Mn2NiLiSb2 (R3m)

Mn2NiLiSb2 was built from Mn2NiCuSb2 (R3m; itself made from NiMnSb by substitution) by replacing Cu by Li.

Method
PBEsol: plane-wave DFT (Quantum ESPRESSO), gave the structure
PET-OMat-S: machine-learned potential, relaxed for itself

Computing times, on virtual CPUs of a shared server
Method | k-points | One run
PBEsol (Quantum ESPRESSO) | 11×11×11 | 5 min on 16 CPUs
PET-OMat-S | n/a | under 1 s on 1 CPU
One run is the wall time to compute the 6-atom cell from scratch, at fixed geometry with those k-points, plus any analysis of its bands, orbitals and charges, which differs between methods.

The density of states is a broadened average over interpolated bands, and can be 20% or more from the value at the Fermi level itself. The formation energy's elemental references include antiferromagnetic fcc Mn. The spins were started parallel, and another order may lie lower.

Properties
Property | Method and value
Formation energy (eV/atom) | PBEsol gives 0.011, PET-OMat-S gives −0.073
Spin moment per atom (μB) | PBEsol gives 1.41
Volume per atom (Å³) | PBEsol gives 17.32, PET-OMat-S gives 18.14
Bulk modulus (GPa) | PET-OMat-S gives 69
Density of states at E_F (states/eV per atom) | PBEsol gives 0.46

It has no band gap in PBEsol.

Stability
At 0 K, PET-OMat-S finds no imaginary vibration in a supercell of 24 atoms.

Structure
Trigonal, R3m (No. 160, hexagonal axes), with a = 4.186 Å, c = 20.542 Å
Mn 3a (0, 0, 0.3722), 3a (0, 0, 0.8785)
Ni 3a (0, 0, 0.9995)
Li 3a (0, 0, 0.4996)
Sb 3a (0, 0, 0.1233), 3a (0, 0, 0.6268)